Relaxed structures: Ge2Si2C

Films of Ge2Si2C with (100) faces were cut to different thicknesses. Each has the bulk's composition, and bare surfaces. Indices refer to the conventional cell of the ordered crystal (Imm2). The in-plane lattice was held at the bulk's, and all atoms relaxed.

The (100) surface of Ge2Si2C (Imm2), 5.4 Å film, relaxed in r2SCAN (doubtful: the cells may differ in a second way, such as a distortion that only some of them made, so their differences needn't come from the stated change):
30
Lattice="25.927 0 0 0 3.6334 0 0 0 16.572" pbc="T T F"
Ge 17.799 0 5.853
Si 25.274 1.817 6.176
Ge 5.581 1.817 6.524
Si 20.184 1.817 6.469
C 6.443 0 6.642
Ge 11.469 0 6.738
Ge 21.79 0 6.73
Si 0.478 0 6.988
Si 16.617 1.817 7.023
C 10.649 1.817 7.557
Si 2.399 0 8.286
Si 7.268 0 8.286
Si 13.331 0 8.286
Ge 18.505 0 8.286
C 22.944 0 8.286
Ge 3.813 1.817 8.286
Ge 8.813 1.817 8.286
Si 14.659 1.817 8.286
C 19.983 1.817 8.286
Ge 24.064 1.817 8.286
C 10.649 1.817 9.015
Si 16.617 1.817 9.549
Si 0.478 0 9.584
Ge 11.469 0 9.833
Ge 21.79 0 9.842
C 6.443 0 9.93
Ge 5.581 1.817 10.048
Si 20.184 1.817 10.103
Si 25.274 1.817 10.396
Ge 17.799 0 10.719

The (100) surface of Ge2Si2C (Imm2), 5.4 Å film, relaxed in PBEsol (doubtful: the cells may differ in a second way, such as a distortion that only some of them made, so their differences needn't come from the stated change):
30
Lattice="25.9548 0 0 0 3.6298 0 0 0 16.572" pbc="T T F"
Ge 17.94 0 5.825
Si 25.145 1.815 6.05
Si 20.186 1.815 6.461
C 6.437 0 6.643
Ge 5.573 1.815 6.588
Ge 21.84 0 6.727
Ge 11.512 0 6.752
Si 0.33 0 7.002
Si 16.736 1.815 7.044
C 10.692 1.815 7.558
Si 2.281 0 8.286
Si 7.274 0 8.286
Si 13.398 0 8.286
Ge 18.616 0 8.286
C 22.98 0 8.286
Ge 3.724 1.815 8.286
Ge 8.839 1.815 8.286
Si 14.743 1.815 8.286
C 20.026 1.815 8.286
Ge 24.125 1.815 8.286
C 10.692 1.815 9.014
Si 16.736 1.815 9.528
Si 0.33 0 9.57
Ge 11.512 0 9.82
Ge 21.84 0 9.845
C 6.437 0 9.929
Ge 5.573 1.815 9.984
Si 20.186 1.815 10.111
Si 25.145 1.815 10.522
Ge 17.94 0 10.747

The (100) surface of Ge2Si2C (Imm2), 7.1 Å film, relaxed in r2SCAN (doubtful: the cells may differ in a second way, such as a distortion that only some of them made, so their differences needn't come from the stated change):
40
Lattice="25.927 0 0 0 3.6334 0 0 0 18.3579" pbc="T T F"
C 6.225 0 5.875
Ge 11.627 0 5.867
Ge 5.377 1.817 5.874
C 10.788 1.817 5.955
Ge 18.436 0 6.92
Si 24.359 1.817 6.932
Si 7.598 0 7.105
Si 25.778 0 7.07
Ge 9.192 1.817 7.082
Si 16.925 1.817 7.282
Ge 3.467 1.817 7.414
Si 13.322 0 7.573
Ge 22.231 0 7.698
Si 20.481 1.817 7.83
Si 2.053 0 7.918
Si 14.68 1.817 8.043
C 6.766 0 8.793
C 10.146 1.817 8.834
Ge 5.595 1.817 8.879
Ge 11.258 0 8.957
Ge 24.221 1.817 9.401
Ge 18.559 0 9.479
C 23.109 0 9.524
C 19.73 1.817 9.565
Si 1.716 0 10.315
Si 15.016 1.817 10.44
Si 7.517 0 10.528
Ge 9.268 1.817 10.66
Si 0.358 1.817 10.785
Ge 16.431 0 10.944
Si 3.962 0 11.076
Ge 22.155 0 11.276
Si 12.815 1.817 11.288
Si 20.561 1.817 11.253
Si 11.396 0 11.426
Ge 5.473 1.817 11.438
C 23.752 0 12.403
Ge 18.341 0 12.484
C 19.189 1.817 12.483
Ge 24.591 1.817 12.491

The (100) surface of Ge2Si2C (Imm2), 7.1 Å film, relaxed in PBEsol (doubtful: the cells may differ in a second way, such as a distortion that only some of them made, so their differences needn't come from the stated change):
40
Lattice="25.9548 0 0 0 3.6298 0 0 0 18.3579" pbc="T T F"
C 6.217 0 5.862
Ge 11.644 0 5.903
Ge 5.375 1.815 5.895
C 10.805 1.815 5.931
Ge 18.544 0 6.935
Ge 9.203 1.815 7.05
Si 24.303 1.815 6.951
Si 7.607 0 7.074
Si 25.731 0 7.196
Ge 3.449 1.815 7.42
Si 17.031 1.815 7.455
Si 13.36 0 7.582
Ge 22.258 0 7.726
Si 2.022 0 7.924
Si 20.484 1.815 7.85
Si 14.726 1.815 8.05
C 6.791 0 8.763
Ge 5.627 1.815 8.836
C 10.144 1.815 8.803
Ge 11.252 0 8.917
Ge 24.229 1.815 9.441
Ge 18.605 0 9.522
C 23.121 0 9.555
C 19.768 1.815 9.595
Si 1.748 0 10.308
Si 14.999 1.815 10.434
Si 7.506 0 10.508
Ge 9.281 1.815 10.632
Si 0.383 1.815 10.776
Si 4.053 0 10.902
Ge 16.427 0 10.937
Si 12.753 1.815 11.162
Ge 22.18 0 11.308
Si 20.585 1.815 11.284
Si 11.325 0 11.407
Ge 5.566 1.815 11.423
C 23.782 0 12.427
Ge 18.352 0 12.463
C 19.194 1.815 12.496
Ge 24.621 1.815 12.455
